Relaxed structures: LaZr2NbO8

In LaZr2NbO8, every La atom was replaced by Sc, Y or Lu. Each began in the structure of LaZr2NbO8, and the atoms and the lattice relaxed within its symmetry.

LaZr2NbO8 (I-4), relaxed in PBEsol:
{"group": "I-4", "cell": {"a": 5.258, "c": 10.644}, "sites": [["La", "2d", 0, 0.5, 0.75], ["Nb", "2b", 0, 0, 0.5], ["O", "8g", 0.1698, 0.2269, 0.1428], ["O", "8g", 0.204, 0.7781, 0.5941], ["Zr", "2a", 0, 0, 0], ["Zr", "2c", 0, 0.5, 0.25]]}

ScZr2NbO8 (I-4), relaxed in PBEsol:
{"group": "I-4", "cell": {"a": 5.034, "c": 10.344}, "sites": [["Nb", "2b", 0, 0, 0.5], ["O", "8g", 0.2167, 0.2182, 0.1505], ["O", "8g", 0.2231, 0.2283, 0.4044], ["Sc", "2d", 0, 0.5, 0.75], ["Zr", "2a", 0, 0, 0], ["Zr", "2c", 0, 0.5, 0.25]]}

ScZr2NbO8 (I-4), relaxed in r2SCAN:
{"group": "I-4", "cell": {"a": 5.057, "c": 10.425}, "sites": [["Nb", "2b", 0, 0, 0.5], ["O", "8g", 0.2143, 0.217, 0.1519], ["O", "8g", 0.2232, 0.2266, 0.4059], ["Sc", "2d", 0, 0.5, 0.75], ["Zr", "2a", 0, 0, 0], ["Zr", "2c", 0, 0.5, 0.25]]}

YZr2NbO8 (I-4), relaxed in PBEsol:
{"group": "I-4", "cell": {"a": 5.138, "c": 10.473}, "sites": [["Nb", "2b", 0, 0, 0.5], ["O", "8g", 0.1893, 0.2256, 0.1451], ["O", "8g", 0.2068, 0.7702, 0.5964], ["Y", "2d", 0, 0.5, 0.75], ["Zr", "2a", 0, 0, 0], ["Zr", "2c", 0, 0.5, 0.25]]}

YZr2NbO8 (I-4), relaxed in r2SCAN:
{"group": "I-4", "cell": {"a": 5.167, "c": 10.546}, "sites": [["Nb", "2b", 0, 0, 0.5], ["O", "8g", 0.1863, 0.2245, 0.1461], ["O", "8g", 0.2043, 0.77, 0.5953], ["Y", "2d", 0, 0.5, 0.75], ["Zr", "2a", 0, 0, 0], ["Zr", "2c", 0, 0.5, 0.25]]}

LuZr2NbO8 (I-4), relaxed in PBEsol:
{"group": "I-4", "cell": {"a": 5.107, "c": 10.433}, "sites": [["Lu", "2d", 0, 0.5, 0.75], ["Nb", "2b", 0, 0, 0.5], ["O", "8g", 0.1955, 0.2247, 0.1463], ["O", "8g", 0.2093, 0.769, 0.5966], ["Zr", "2a", 0, 0, 0], ["Zr", "2c", 0, 0.5, 0.25]]}

LuZr2NbO8 (I-4), relaxed in r2SCAN:
{"group": "I-4", "cell": {"a": 5.132, "c": 10.5}, "sites": [["Lu", "2d", 0, 0.5, 0.75], ["Nb", "2b", 0, 0, 0.5], ["O", "8g", 0.193, 0.2235, 0.1473], ["O", "8g", 0.2069, 0.7686, 0.5955], ["Zr", "2a", 0, 0, 0], ["Zr", "2c", 0, 0.5, 0.25]]}

YZr2NbO8 (I-4), held on the lattice of LaZr2NbO8, relaxed in HSE06:
{"group": "I-4", "cell": {"a": 5.28, "c": 10.693}, "sites": [["Nb", "2b", 0, 0, 0.5], ["O", "8g", 0.172, 0.2211, 0.1482], ["O", "8g", 0.1911, 0.7676, 0.5928], ["Y", "2d", 0, 0.5, 0.75], ["Zr", "2a", 0, 0, 0], ["Zr", "2c", 0, 0.5, 0.25]]}

YZr2NbO8 (I-4), held on the lattice of LaZr2NbO8, relaxed in PBEsol:
{"group": "I-4", "cell": {"a": 5.258, "c": 10.644}, "sites": [["Nb", "2b", 0, 0, 0.5], ["O", "8g", 0.177, 0.2219, 0.1477], ["O", "8g", 0.1961, 0.7674, 0.5938], ["Y", "2d", 0, 0.5, 0.75], ["Zr", "2a", 0, 0, 0], ["Zr", "2c", 0, 0.5, 0.25]]}

YZr2NbO8 (I-4), held on the lattice of LaZr2NbO8, relaxed in r2SCAN:
{"group": "I-4", "cell": {"a": 5.294, "c": 10.724}, "sites": [["Nb", "2b", 0, 0, 0.5], ["O", "8g", 0.1737, 0.2213, 0.1483], ["O", "8g", 0.1928, 0.7671, 0.593], ["Y", "2d", 0, 0.5, 0.75], ["Zr", "2a", 0, 0, 0], ["Zr", "2c", 0, 0.5, 0.25]]}
